Relaxed structures: GeBiSbTe4

A uniaxial stress strained GeBiSbTe4 along [1-100]. Positive strain is tensile. The atoms and the rest of the lattice relaxed, so that the only stress is the imposed one.

GeBiSbTe4 (R-3m), -1% uniaxial strain along [1-100], relaxed in rVV10:
{"group": "C2/m", "cell": {"a": 7.551, "b": 4.404, "c": 27.993, "beta": 94.88}, "sites": [["Bi", "4i", 0.2125, 0, 0.638], ["Ge", "2a", 0, 0, 0], ["Ge", "2d", 0, 0.5, 0.5], ["Sb", "4i", 0.2115, 0.5, 0.1346], ["Te", "4i", 0.065, 0, 0.196], ["Te", "4i", 0.0672, 0.5, 0.7022], ["Te", "4i", 0.1464, 0.5, 0.9385], ["Te", "4i", 0.1464, 0, 0.4387]]}

GeBiSbTe4 (R-3m), +1% uniaxial strain along [1-100], relaxed in rVV10:
{"group": "C2/m", "cell": {"a": 7.703, "b": 4.386, "c": 27.795, "beta": 95.67}, "sites": [["Bi", "4i", 0.2129, 0, 0.6382], ["Ge", "2a", 0, 0, 0], ["Ge", "2d", 0, 0.5, 0.5], ["Sb", "4i", 0.2116, 0.5, 0.1348], ["Te", "4i", 0.0657, 0, 0.1962], ["Te", "4i", 0.0676, 0.5, 0.7024], ["Te", "4i", 0.1458, 0.5, 0.9384], ["Te", "4i", 0.1459, 0, 0.4386]]}

GeBiSbTe4 (R-3m), +2% uniaxial strain along [1-100], relaxed in rVV10:
{"group": "C2/m", "cell": {"a": 7.779, "b": 4.378, "c": 27.693, "beta": 96.03}, "sites": [["Bi", "4i", 0.2131, 0, 0.6384], ["Ge", "2a", 0, 0, 0], ["Ge", "2d", 0, 0.5, 0.5], ["Sb", "4i", 0.2116, 0.5, 0.135], ["Te", "4i", 0.0659, 0, 0.1964], ["Te", "4i", 0.0677, 0.5, 0.7025], ["Te", "4i", 0.1456, 0.5, 0.9383], ["Te", "4i", 0.1457, 0, 0.4385]]}

GeBiSbTe4 (R-3m), +2% uniaxial strain along [1-100], other dimensions held, relaxed in rVV10:
{"group": "C2/m", "cell": {"a": 7.78, "b": 4.387, "c": 27.898, "beta": 95.41}, "sites": [["Bi", "4i", 0.2104, 0, 0.6378], ["Ge", "2a", 0, 0, 0], ["Ge", "2d", 0, 0.5, 0.5], ["Sb", "4i", 0.2085, 0.5, 0.1345], ["Te", "4i", 0.0615, 0, 0.1954], ["Te", "4i", 0.0634, 0.5, 0.7015], ["Te", "4i", 0.1466, 0.5, 0.9385], ["Te", "4i", 0.1468, 0, 0.4387]]}
